Relaxed structures: W2Se3Te

One point defect at a time was put into W2Se3Te: W vacancy (next to 6 Se); Se-on-W antisite (next to 6 Se). The perfect cell has 24 atoms. Its lattice was held, and the atoms relaxed.

A neutral W vacancy (next to 6 Se) in W2Se3Te (P3m1), 24-atom cell, spin-polarized, relaxed in PBE+D3(BJ) (VASP):
{"group": "P3m1", "cell": {"a": 6.666, "c": 13.031}, "sites": [["Se", "1a", 0, 0, 0.1131], ["Se", "1c", "2/3", "1/3", 0.6288], ["Se", "1c", "2/3", "1/3", 0.8793], ["Se", "3d", 0.0002, 0.5001, 0.1128], ["Se", "3d", 0.1653, 0.3305, 0.8792], ["Se", "3d", 0.1662, 0.3323, 0.627], ["Te", "1a", 0, 0, 0.3865], ["Te", "3d", 0.5001, 0.0002, 0.3868], ["W", "1c", "2/3", "1/3", 0.2397], ["W", "3d", 0.0078, 0.5039, 0.754], ["W", "3d", 0.1666, 0.3333, 0.2398]]}

A neutral Se-on-W antisite (next to 6 Se) in W2Se3Te (P3m1), 24-atom cell, spin-polarized, relaxed in PBE+D3(BJ) (VASP):
24
Lattice="3.3331 -5.773 0 -6.6661 0 0 0 0 -13.0311" pbc="T T T"
Se 1.571 -4.685 -11.565
Se 0.05 -2.051 -11.565
Se -1.736 -4.838 -11.45
Se -3.342 -1.917 -11.437
W -0.068 -3.875 -9.809
W -3.433 -3.79 -9.801
W -5.01 -1.058 -9.801
Se -1.035 -0.585 -9.842
Se -1.736 -4.838 -8.162
Se 1.562 -4.713 -8.071
Se 0.021 -2.044 -8.071
Se -3.364 -1.929 -8.136
Te -3.373 -3.858 -5.024
Te -0.043 -3.861 -5.007
Te -5.039 -0.973 -5.024
Te -1.706 -0.972 -5.016
W -1.716 -4.826 -3.104
W 1.632 -4.82 -3.105
W -3.375 -1.936 -3.109
W -0.037 -1.929 -3.105
Se -0.041 -3.859 -1.46
Se -1.708 -0.973 -1.455
Se -3.374 -3.854 -1.449
Se -5.036 -0.975 -1.449
